Computed properties of AgRb2GaF6 (P-3m1)

AgRb2GaF6 was built from LiTl2GaF6 (P-3m1) by replacing Li by Ag, then replacing Tl by Rb.

Method
Our DFT code relaxed the cell in r2SCAN, with our DFT code's soft PAW datasets, plane waves to 500 eV, Gaussian smearing of 0.02 eV. That geometry also served for the hybrid HSE06 (our DFT code). A copy was also relaxed with PBEsol (our DFT code).

Computing times, on virtual CPUs of a shared Intel Xeon server
Method | k-points | One run
r2SCAN (our DFT code) | 5×5×4 | 47 s on 1 CPU
PBEsol (our DFT code) | 5×5×4 | 27 s on 1 CPU
r2SCAN+SOC (our DFT code) | 5×5×4 | 61 s on 1 CPU
TASK (VASP) | 5×5×4 | not given
ωB97X (VASP) | 3×3×3 | not given
HSE06 (our DFT code) | 3×3×3 | 52 s on 1 CPU
One run is the wall time to compute the 10-atom cell from scratch, at fixed geometry with those k-points, plus any analysis of its bands, orbitals and charges, which differs between methods.

Structure
The crystal is trigonal (P-3m1). Its primitive cell in extended XYZ format, in Å:
10
Lattice="5.9924 0 0 -2.9962 5.1896 0 0 0 6.0435" pbc="T T T"
Ag 0 0 0
F -1.665 4.421 4.137
F 4.661 0.769 1.906
F 0 1.538 4.137
F 2.996 3.652 1.906
F 1.665 4.421 4.137
F 1.332 0.769 1.906
Ga 0 0 3.022
Rb 0 3.46 1.967
Rb 2.996 1.73 4.077

Properties
Property | r2SCAN | HSE06 | PBEsol
Band gap (eV) | 3.61 | 5.04 | 2.96
Formation energy (eV/atom) | −2.631 | n/a | −2.383
Volume per atom (Å³) | 18.79 | n/a | 18.83
Mean static permittivity | 5.3 | n/a | 6.2
Bulk modulus (GPa) | n/a | n/a | 17
Harmonic-mean electron mass (m_e) | 0.633 | n/a | 0.612

In r2SCAN the gap is direct; the valence edge is mainly Ag d and F p; the conduction edge is mainly Rb s and Ag s. ωB97X typically makes a semiconductor's gap 4.2 eV too wide. The hybrid ωB97X in the program VASP disagrees on the band gap, giving 9.94 eV. TASK in the program VASP disagrees on the harmonic-mean electron mass, giving 0.811 m_e.

Stability
At 0 K, r2SCAN finds no imaginary vibration at the zone centre.